MgHgGe2N4 (Pc)

MgHgGe2N4 was modelled from MgZnGe2N4 (Pc; itself made from MgGeN2 by substitution) by replacing Zn by Hg.

Structure relaxed by PBEsol in the program VASP. Also run on that structure: the hybrid HSE06@PBE (GPAW). Relaxed separately: the machine-learned potential PET-OMAD-S.

Computing times, on virtual CPUs of a shared server
Method | k-points | One run
PBEsol (VASP) | 6×4×4 | not given
SCAN (VASP) | 6×4×4 | not given
HSE06@PBE (GPAW) | 3×3×2 | 3.6 min on 4 CPUs
PET-OMAD-S | n/a | under 1 s on 1 CPU
One run is the wall time to compute the 16-atom cell from scratch, at fixed geometry with those k-points, plus any analysis of its bands, orbitals and charges, which differs between methods.

The HSE06@PBE k-mesh misses a band edge, which was reached by a step of 0.37 eV along the PBEsol bands. Spin-orbit coupling is left out of the properties listed below, though the crystal holds Hg.

data_MgHgGe2N4
_symmetry_space_group_name_H-M 'Pc'
_symmetry_Int_Tables_number 7
_cell_length_a 5.371
_cell_length_b 5.56
_cell_length_c 8.622
_cell_angle_alpha 90
_cell_angle_beta 128.47
_cell_angle_gamma 90
loop_
_atom_site_label
_atom_site_fract_x
_atom_site_fract_y
_atom_site_fract_z
N1 0.2899 0.144 0.3556
N2 0.0514 0.6376 0.16
N3 0.747 0.2168 0.8942
N4 0.4431 0.3244 0.0909
Mg1 0.6286 0.6675 0.1245
Hg1 0.8861 0.1739 0.3756
Ge1 0.1313 0.3223 0.1247
Ge2 0.3824 0.1846 0.8746

At 0 K, local-orbital optB88-vdW in the program SIESTA finds no imaginary vibration at the zone centre.

Property | Method and value
Band gap (eV) | PBEsol gives 0.97, HSE06@PBE gives 2.11
Formation energy (eV/atom) | PBEsol gives −0.261, PET-OMAD-S gives −0.257
Volume per atom (Å³) | PBEsol gives 12.60, PET-OMAD-S gives 12.58
Bulk modulus (GPa) | PET-OMAD-S gives 151
Harmonic-mean electron mass (m_e) | PBEsol gives 0.171

In PBEsol the gap is indirect; the valence edge is mainly N p; the conduction edge is mainly N s and Hg s. Local-orbital optB88-vdW in the program SIESTA disagrees on the formation energy, giving −0.458 eV/atom.